Computed properties of Ta6Mo3W2Co (Immm)

Ta6Mo3W2Co was derived from Ta6Mo5Co (Immm) by replacing 40% of the Mo by W in an ordered pattern.

How was it computed?
We optimised the atoms and lattice with plane-wave r2SCAN, keeping the symmetry. For comparison we relaxed it with the hybrid HSE12 and the machine-learned potential PET-OMat-S.

Computing times, on virtual CPUs of a shared AMD EPYC server
Method | k-points | One run
r2SCAN | 7×7×7 | 2.6 min on 1 CPU
HSE12 | 7×7×7 | 84 s on 16 CPUs
PET-OMat-S | n/a | under 1 s on 1 CPU
One run is the wall time to compute the 12-atom cell from scratch, at fixed geometry with those k-points, plus any analysis of its bands, orbitals and charges, which differs between methods.

The properties listed below are for a state with no moment on Co. HSE12 tends to make a metal's bands too wide and its moments too large, so a GGA is often nearer to measurement. HSE12 is a refit of the screened hybrid HSE06, with more exact exchange. The density of states is a broadened average over interpolated bands, and can be 20% or more from the value at the Fermi level itself. The k-mesh alone can make changes of about 3% in the density of states, so its trend here is hardly resolved.

Where are the atoms?
The crystal is orthorhombic (Immm). Its primitive cell in POSCAR format:
Ta6Mo3W2Co
1.0
-4.5246 0 0
0 6.3791 0
2.2623 -3.1896 -6.7772
Co Mo W Ta
1 3 2 6
Direct
0.5 0.5 0
0.5 0 0
0.833 0.833 0.6659
0.167 0.167 0.3341
0.1643 0.6643 0.3285
0.8357 0.3357 0.6715
0 0.2497 0
0 0.7503 0
0.6657 0.916 0.3314
0.3343 0.084 0.6686
0.6657 0.4154 0.3314
0.3343 0.5846 0.6686

What does the calculation predict?
Property | r2SCAN | HSE12 | PET-OMat-S
Formation energy (eV/atom) | −0.127 | n/a | −0.135
Volume per atom (Å³) | 16.30 | 16.22 | 16.56
Bulk modulus (GPa) | 244 | n/a | 223
Density of states within 0.4 eV of E_F (states/eV per atom) | 0.60 | 0.45 | n/a
Shear modulus (GPa) | 101 | n/a | 79

It has no band gap in r2SCAN. It has none in HSE12 either.

What is known of its stability?
At 0 K, PBEsol in a DFT program finds no imaginary vibration at the zone centre. Its r2SCAN energy of mixing from Ta6Mo5Co and Ta6W5Co in the Immm structure is +5 meV/atom.